Relaxed structures: BAs

In BAs, one As atom in 27 was replaced by Cl or Bi. All runs used one cell of 54 atoms, in which the atoms and the lattice relaxed.

Cl substituting for As in BAs (F-43m), 1 in 27, relaxed in r2SCAN (VASP):
{"group": "R3m", "cell": {"a": 10.189, "c": 24.94}, "sites": [["As", "3a", 0, 0, 0.416], ["As", "3a", 0, 0, 0.7491], ["As", "9b", 0.1102, 0.5551, 0.6378], ["As", "9b", 0.111, 0.2221, 0.6381], ["As", "9b", 0.1111, 0.5555, 0.9715], ["As", "9b", 0.2221, 0.1111, 0.527], ["As", "9b", 0.2221, 0.1111, 0.1939], ["As", "9b", 0.2221, 0.4443, 0.5269], ["As", "18c", 0.0003, 0.3345, 0.0825], ["B", "3a", 0, 0, 0.3326], ["B", "3a", 0, 0, 0.6658], ["B", "3a", 0, 0, 0.9948], ["B", "9b", 0.1109, 0.5554, 0.888], ["B", "9b", 0.111, 0.2219, 0.8883], ["B", "9b", 0.1111, 0.5555, 0.2214], ["B", "9b", 0.2055, 0.4111, 0.7809], ["B", "9b", 0.222, 0.444, 0.4435], ["B", "9b", 0.2221, 0.4441, 0.1105], ["B", "18c", 0.0004, 0.3334, 0.6659], ["Cl", "3a", 0, 0, 0.0719]]}

Cl substituting for As in BAs (F-43m), 1 in 27, relaxed in PBEsol (VASP):
{"group": "R3m", "cell": {"a": 10.165, "c": 24.869}, "sites": [["As", "3a", 0, 0, 0.2495], ["As", "3a", 0, 0, 0.5827], ["As", "9b", 0.1109, 0.5555, 0.805], ["As", "9b", 0.111, 0.2219, 0.8047], ["As", "9b", 0.1111, 0.2221, 0.4716], ["As", "9b", 0.2218, 0.4435, 0.6939], ["As", "9b", 0.2221, 0.111, 0.3606], ["As", "9b", 0.2222, 0.1111, 0.6939], ["As", "18c", 0.0015, 0.334, 0.2495], ["B", "3a", 0, 0, 0.0032], ["B", "3a", 0, 0, 0.3328], ["B", "3a", 0, 0, 0.6661], ["B", "9b", 0.0818, 0.5409, 0.5517], ["B", "9b", 0.1108, 0.5554, 0.8884], ["B", "9b", 0.1111, 0.5555, 0.2216], ["B", "9b", 0.2218, 0.1109, 0.1103], ["B", "9b", 0.2221, 0.4443, 0.4439], ["B", "9b", 0.2222, 0.1111, 0.4439], ["B", "18c", 0.0002, 0.3334, 0.9995], ["Cl", "3a", 0, 0, 0.9242]]}

Cl substituting for As in BAs (F-43m), 1 in 27, relaxed in SCAN+rVV10 (VASP):
{"group": "R3m", "cell": {"a": 10.16, "c": 24.858}, "sites": [["As", "3a", 0, 0, 0.4159], ["As", "3a", 0, 0, 0.749], ["As", "9b", 0.1103, 0.5551, 0.6379], ["As", "9b", 0.111, 0.2221, 0.638], ["As", "9b", 0.1111, 0.5555, 0.9714], ["As", "9b", 0.2221, 0.111, 0.194], ["As", "9b", 0.2221, 0.1111, 0.527], ["As", "9b", 0.2222, 0.4443, 0.5269], ["As", "18c", 0.0004, 0.3346, 0.0825], ["B", "3a", 0, 0, 0.3325], ["B", "3a", 0, 0, 0.6657], ["B", "3a", 0, 0, 0.995], ["B", "9b", 0.1108, 0.5554, 0.888], ["B", "9b", 0.1109, 0.2218, 0.8883], ["B", "9b", 0.1111, 0.5555, 0.2214], ["B", "9b", 0.2064, 0.4128, 0.7807], ["B", "9b", 0.222, 0.4441, 0.4434], ["B", "9b", 0.2221, 0.4441, 0.1104], ["B", "18c", 0.0003, 0.3333, 0.6658], ["Cl", "3a", 0, 0, 0.0734]]}

Bi substituting for As in BAs (F-43m), 1 in 27, relaxed in r2SCAN (VASP):
{"group": "F-43m", "cell": {"a": 14.437}, "sites": [["As", "16e", 0.1666, 0.1666, 0.6666], ["As", "16e", 0.1667, 0.1667, 0.3333], ["As", "24f", 0, 0, 0.3335], ["As", "48h", 0.0007, 0.168, 0.168], ["B", "4d", 0.25, 0.25, 0.75], ["B", "16e", 0.0834, 0.0834, 0.4166], ["B", "16e", 0.0901, 0.0901, 0.0901], ["B", "24g", 0.0831, 0.25, 0.25], ["B", "48h", 0.0831, 0.0831, 0.75], ["Bi", "4a", 0, 0, 0]]}

Bi substituting for As in BAs (F-43m), 1 in 27, relaxed in PBEsol (VASP):
{"group": "F-43m", "cell": {"a": 14.408}, "sites": [["As", "16e", 0.1666, 0.1666, 0.6666], ["As", "16e", 0.1667, 0.1667, 0.3333], ["As", "24f", 0, 0, 0.3335], ["As", "48h", 0.0006, 0.168, 0.168], ["B", "4d", 0.25, 0.25, 0.75], ["B", "16e", 0.0834, 0.0834, 0.4166], ["B", "16e", 0.0901, 0.0901, 0.0901], ["B", "24g", 0.0832, 0.25, 0.25], ["B", "48h", 0.0831, 0.0831, 0.75], ["Bi", "4a", 0, 0, 0]]}

Bi substituting for As in BAs (F-43m), 1 in 27, relaxed in SCAN+rVV10 (VASP):
{"group": "F-43m", "cell": {"a": 14.397}, "sites": [["As", "16e", 0.1666, 0.1666, 0.6666], ["As", "16e", 0.1667, 0.1667, 0.3333], ["As", "24f", 0, 0, 0.3335], ["As", "48h", 0.0007, 0.168, 0.168], ["B", "4d", 0.25, 0.25, 0.75], ["B", "16e", 0.0834, 0.0834, 0.4166], ["B", "16e", 0.0902, 0.0902, 0.0902], ["B", "24g", 0.0831, 0.25, 0.25], ["B", "48h", 0.0831, 0.0831, 0.7501], ["Bi", "4a", 0, 0, 0]]}

Bi substituting for As in BAs (F-43m), 1 in 27, relaxed in LAK (VASP):
{"group": "F-43m", "cell": {"a": 14.572}, "sites": [["As", "16e", 0.1666, 0.1666, 0.6666], ["As", "16e", 0.1667, 0.1667, 0.3333], ["As", "24f", 0, 0, 0.3335], ["As", "48h", 0.0008, 0.168, 0.168], ["B", "4d", 0.25, 0.25, 0.75], ["B", "16e", 0.0833, 0.0833, 0.4167], ["B", "16e", 0.0904, 0.0904, 0.0904], ["B", "24g", 0.083, 0.25, 0.25], ["B", "48h", 0.0831, 0.0831, 0.75], ["Bi", "4a", 0, 0, 0]]}
